Relaxed structures: Ba3MoO6

Shear strain was applied to Ba3MoO6 between [100] and [010]. The strain is the decrease of the right angle between them, in hundredths of a radian. Indices refer to the conventional cell of the ordered crystal (C2/m). Only the atoms relaxed in the strained cells.

Ba3MoO6 (C2/m), relaxed in PBEsol (Quantum ESPRESSO):
{"group": "C2/m", "cell": {"a": 10.426, "b": 6.054, "c": 6.289, "beta": 123.13}, "sites": [["Ba", "2a", 0, 0, 0], ["Ba", "4i", 0.2426, 0, 0.7257], ["Mo", "2d", 0, 0.5, 0.5], ["O", "4i", 0.204, 0.5, 0.8023], ["O", "8j", 0.0608, 0.276, 0.3539]]}

Ba3MoO6 (C2/m), +2.25% shear strain between [100] and [010], relaxed in HSE06 (VASP):
{"group": "P-1", "cell": {"a": 5.999, "b": 6.088, "c": 6.281, "alpha": 90.71, "beta": 118.24, "gamma": 119.2}, "sites": [["Ba", "1a", 0, 0, 0], ["Ba", "2i", 0.4853, 0.2475, 0.7255], ["Mo", "1g", 0, 0.5, 0.5], ["O", "2i", 0.1108, 0.7831, 0.3567], ["O", "2i", 0.1233, 0.3453, 0.348], ["O", "2i", 0.4068, 0.6999, 0.7995]]}

Ba3MoO6 (C2/m), +2.25% shear strain between [100] and [010], relaxed in PBEsol (Quantum ESPRESSO):
{"group": "P-1", "cell": {"a": 5.969, "b": 6.055, "c": 6.289, "alpha": 90.7, "beta": 118.1, "gamma": 119.18}, "sites": [["Ba", "1a", 0, 0, 0], ["Ba", "2i", 0.4846, 0.2463, 0.7258], ["Mo", "1g", 0, 0.5, 0.5], ["O", "2i", 0.114, 0.7866, 0.3572], ["O", "2i", 0.1282, 0.3455, 0.3502], ["O", "2i", 0.4082, 0.7017, 0.8022]]}

Ba3MoO6 (C2/m), +2.25% shear strain between [100] and [010], relaxed in r2SCAN (VASP):
{"group": "P-1", "cell": {"a": 6.013, "b": 6.092, "c": 6.317, "alpha": 90.71, "beta": 118.34, "gamma": 119.14}, "sites": [["Ba", "1a", 0, 0, 0], ["Ba", "2i", 0.4854, 0.2466, 0.7274], ["Mo", "1g", 0, 0.5, 0.5], ["O", "2i", 0.1093, 0.7842, 0.3557], ["O", "2i", 0.1249, 0.3453, 0.3484], ["O", "2i", 0.4096, 0.7031, 0.8007]]}

Ba3MoO6 (C2/m), +4.5% shear strain between [100] and [010], relaxed in HSE06 (VASP):
{"group": "P-1", "cell": {"a": 5.94, "b": 6.089, "c": 6.281, "alpha": 91.42, "beta": 118.15, "gamma": 118.22}, "sites": [["Ba", "1a", 0, 0, 0], ["Ba", "2i", 0.4837, 0.2511, 0.7257], ["Mo", "1g", 0, 0.5, 0.5], ["O", "2i", 0.1026, 0.7847, 0.3601], ["O", "2i", 0.1282, 0.3529, 0.3437], ["O", "2i", 0.4073, 0.6975, 0.7989]]}

Ba3MoO6 (C2/m), +4.5% shear strain between [100] and [010], relaxed in PBEsol (Quantum ESPRESSO):
{"group": "P-1", "cell": {"a": 5.911, "b": 6.056, "c": 6.29, "alpha": 91.41, "beta": 118.01, "gamma": 118.2}, "sites": [["Ba", "1a", 0, 0, 0], ["Ba", "2i", 0.4829, 0.2492, 0.7259], ["Mo", "1g", 0, 0.5, 0.5], ["O", "2i", 0.105, 0.7877, 0.3599], ["O", "2i", 0.1338, 0.3534, 0.3466], ["O", "2i", 0.4087, 0.7001, 0.8017]]}

Ba3MoO6 (C2/m), +4.5% shear strain between [100] and [010], relaxed in r2SCAN (VASP):
{"group": "P-1", "cell": {"a": 5.954, "b": 6.094, "c": 6.305, "alpha": 61.93, "beta": 61.95, "gamma": 61.83}, "sites": [["Ba", "1a", 0, 0, 0], ["Ba", "2i", 0.2437, 0.2493, 0.2725], ["Mo", "1h", 0.5, 0.5, 0.5], ["O", "2i", 0.2138, 0.3537, 0.6554], ["O", "2i", 0.2586, 0.7854, 0.6416], ["O", "2i", 0.3901, 0.702, 0.1998]]}

Ba3MoO6 (C2/m), +6.75% shear strain between [100] and [010], relaxed in HSE06 (VASP):
{"group": "P-1", "cell": {"a": 5.881, "b": 6.091, "c": 6.269, "alpha": 62.19, "beta": 62.17, "gamma": 62.76}, "sites": [["Ba", "1a", 0, 0, 0], ["Ba", "2i", 0.2439, 0.2539, 0.2741], ["Mo", "1h", 0.5, 0.5, 0.5], ["O", "2i", 0.2081, 0.3589, 0.6596], ["O", "2i", 0.268, 0.7851, 0.6375], ["O", "2i", 0.3904, 0.6958, 0.2017]]}

Ba3MoO6 (C2/m), +6.75% shear strain between [100] and [010], relaxed in PBEsol (Quantum ESPRESSO):
{"group": "P-1", "cell": {"a": 5.852, "b": 6.058, "c": 6.273, "alpha": 62.37, "beta": 62.39, "gamma": 62.78}, "sites": [["Ba", "1a", 0, 0, 0], ["Ba", "2i", 0.2448, 0.2514, 0.274], ["Mo", "1h", 0.5, 0.5, 0.5], ["O", "2i", 0.205, 0.3597, 0.6563], ["O", "2i", 0.2657, 0.788, 0.6381], ["O", "2i", 0.392, 0.6989, 0.1988]]}

Ba3MoO6 (C2/m), +6.75% shear strain between [100] and [010], relaxed in r2SCAN (VASP):
{"group": "P-1", "cell": {"a": 5.895, "b": 6.096, "c": 6.287, "alpha": 62.25, "beta": 62.38, "gamma": 62.81}, "sites": [["Ba", "1a", 0, 0, 0], ["Ba", "2i", 0.2453, 0.2515, 0.2723], ["Mo", "1h", 0.5, 0.5, 0.5], ["O", "2i", 0.2061, 0.36, 0.6583], ["O", "2i", 0.2691, 0.7856, 0.6398], ["O", "2i", 0.3892, 0.7009, 0.2004]]}
